Computed properties of Hf4PbC2As (P-6m2)

This crystal was built from Hf4InC2As (P-6m2) by replacing In by Pb.

r2SCAN: meta-GGA DFT (VASP), gave the structure
PET-OMat-S: machine-learned potential, relaxed for itself

Computing times, on virtual CPUs of a shared Intel Xeon server
Method | k-points | One run
r2SCAN (VASP) | 12×12×3 | not given
r2SCAN (GPAW) | 12×12×3 | 3.1 min on 4 CPUs
rMS-RPBEl (VASP) | 12×12×3 | not given
rSCAN (VASP) | 12×12×3 | not given
PET-OMat-S | n/a | under 1 s on 1 CPU
One run is the wall time to compute the 8-atom cell from scratch, at fixed geometry with those k-points, plus any analysis of its bands, orbitals and charges, which differs between methods.

The formation energy's elemental references include diamond-cubic C. The density of states is a broadened average over interpolated bands, and can be 20% or more from the value at the Fermi level itself.

The crystal is hexagonal (P-6m2). Its primitive cell in POSCAR format:
Hf4PbC2As
1.0
3.3962 0 0
-1.6981 2.9412 0
0 0 13.4638
C As Pb Hf
2 1 1 4
Direct
0.6667 0.3333 0.2691
0.6667 0.3333 0.7309
0.3333 0.6667 0.5
0 0 0
0 0 0.3611
0 0 0.6389
0.3333 0.6667 0.1816
0.3333 0.6667 0.8184

At 0 K, PET-OMat-S finds no imaginary vibration in a supercell of 32 atoms.

Method | Formation energy (eV/atom) | Volume per atom (Å³) | Bulk modulus (GPa) | Density of states at E_F (states/eV per atom)
r2SCAN | −0.973 | 16.81 | n/a | 0.26
PET-OMat-S | −0.841 | 17.05 | 143 | n/a

It has no band gap in r2SCAN, and the states at the Fermi level are mainly Hf d.